Computed properties of CuMn7C2 (P4/mmm)

This crystal was modelled from VMn7N2 (P4/mmm; itself made from Mn4N by substitution) by replacing N by C, then replacing V by Cu.

Structure relaxed by LDA in a DFT program. Also run on that structure: r2SCAN. Relaxed separately: the machine-learned potential MACE-MPA-0.

Computing times, on virtual CPUs of a shared Intel Xeon (Granite Rapids) server
Method | k-points | One run
LDA | 6×6×9 | 98 s on 6 CPUs
r2SCAN | 6×6×9 | 3.1 min on 2 CPUs
MACE-MPA-0 | n/a | under 1 s on 1 CPU
One run is the wall time to compute the 10-atom cell from scratch, at fixed geometry with those k-points, plus any analysis of its bands, orbitals and charges, which differs between methods.

The density of states is a broadened average over interpolated bands, and can be 20% or more from the value at the Fermi level itself. The formation energy's elemental references include diamond-cubic C and antiferromagnetic fcc Mn. Bulk CuMn7C2 was computed with parallel spins. At its relaxed geometry under LDA, the lower of two antiparallel starts ends about 55 meV per magnetic atom higher, and no other order was tried.

data_CuMn7C2
_symmetry_space_group_name_H-M 'P4/mmm'
_symmetry_Int_Tables_number 123
_cell_length_a 5.228
_cell_length_b 5.228
_cell_length_c 3.691
_cell_angle_alpha 90
_cell_angle_beta 90
_cell_angle_gamma 90
loop_
_atom_site_label
_atom_site_fract_x
_atom_site_fract_y
_atom_site_fract_z
C1 0 0 0.5
C2 0.5 0.5 0.5
Cu1 0 0 0
Mn1 0 0.5 0
Mn2 0.2503 0.2503 0.5
Mn3 0.5 0.5 0

Property | Method and value
Formation energy (eV/atom) | MACE-MPA-0 gives 0.074
Spin moment per atom (μB) | r2SCAN gives 1.88
Volume per atom (Å³) | MACE-MPA-0 gives 10.90
Bulk modulus (GPa) | MACE-MPA-0 gives 138
Density of states at E_F (states/eV per atom) | r2SCAN gives 0.67

At 0 K, MACE-MPA-0 finds it unstable, with imaginary vibration in a supercell of 80 atoms (down to 46i cm⁻¹). In LDA it is unstable against its elements.